Relaxed structures: Zr5Cu3

In Zr5Cu3, every Zr atom was replaced by Nb or Ta. Each began in the structure of Zr5Cu3, and the atoms and the lattice relaxed within its symmetry.

Zr5Cu3 (P4/mmm), relaxed in BEEF-vdW (VASP):
{"group": "P4/mmm", "cell": {"a": 3.231, "c": 14.693}, "sites": [["Cu", "1b", 0, 0, 0.5], ["Cu", "2h", 0.5, 0.5, 0.116], ["Zr", "1a", 0, 0, 0], ["Zr", "2g", 0, 0, 0.2348], ["Zr", "2h", 0.5, 0.5, 0.3806]]}

Nb5Cu3 (P4/mmm), relaxed in PBEsol (VASP):
{"group": "P4/mmm", "cell": {"a": 2.717, "c": 16.575}, "sites": [["Cu", "1b", 0, 0, 0.5], ["Cu", "2h", 0.5, 0.5, 0.1181], ["Nb", "1a", 0, 0, 0], ["Nb", "2g", 0, 0, 0.2372], ["Nb", "2h", 0.5, 0.5, 0.3804]]}

Nb5Cu3 (P4/mmm), relaxed in BEEF-vdW (VASP):
{"group": "P4/mmm", "cell": {"a": 2.764, "c": 16.82}, "sites": [["Cu", "1b", 0, 0, 0.5], ["Cu", "2h", 0.5, 0.5, 0.1186], ["Nb", "1a", 0, 0, 0], ["Nb", "2g", 0, 0, 0.2385], ["Nb", "2h", 0.5, 0.5, 0.3794]]}

Ta5Cu3 (P4/mmm), unstable to distortion according to a learned potential, relaxed in PBEsol (VASP):
{"group": "P4/mmm", "cell": {"a": 2.755, "c": 16.234}, "sites": [["Cu", "1b", 0, 0, 0.5], ["Cu", "2h", 0.5, 0.5, 0.1181], ["Ta", "1a", 0, 0, 0], ["Ta", "2g", 0, 0, 0.238], ["Ta", "2h", 0.5, 0.5, 0.3792]]}

Ta5Cu3 (P4/mmm), unstable to distortion according to a learned potential, relaxed in BEEF-vdW (VASP):
{"group": "P4/mmm", "cell": {"a": 2.798, "c": 16.488}, "sites": [["Cu", "1b", 0, 0, 0.5], ["Cu", "2h", 0.5, 0.5, 0.1183], ["Ta", "1a", 0, 0, 0], ["Ta", "2g", 0, 0, 0.2389], ["Ta", "2h", 0.5, 0.5, 0.3784]]}

Nb5Cu3 (P4/mmm), held on the lattice of Zr5Cu3, relaxed in r2SCAN (VASP):
{"group": "P4/mmm", "cell": {"a": 3.209, "c": 14.594}, "sites": [["Cu", "1b", 0, 0, 0.5], ["Cu", "2h", 0.5, 0.5, 0.117], ["Nb", "1a", 0, 0, 0], ["Nb", "2g", 0, 0, 0.2334], ["Nb", "2h", 0.5, 0.5, 0.3787]]}

Nb5Cu3 (P4/mmm), held on the lattice of Zr5Cu3, relaxed in PBEsol (VASP):
{"group": "P4/mmm", "cell": {"a": 3.179, "c": 14.433}, "sites": [["Cu", "1b", 0, 0, 0.5], ["Cu", "2h", 0.5, 0.5, 0.1175], ["Nb", "1a", 0, 0, 0], ["Nb", "2g", 0, 0, 0.2349], ["Nb", "2h", 0.5, 0.5, 0.3799]]}

Nb5Cu3 (P4/mmm), held on the lattice of Zr5Cu3, relaxed in BEEF-vdW (VASP):
{"group": "P4/mmm", "cell": {"a": 3.231, "c": 14.693}, "sites": [["Cu", "1b", 0, 0, 0.5], ["Cu", "2h", 0.5, 0.5, 0.1188], ["Nb", "1a", 0, 0, 0], ["Nb", "2g", 0, 0, 0.2367], ["Nb", "2h", 0.5, 0.5, 0.3784]]}
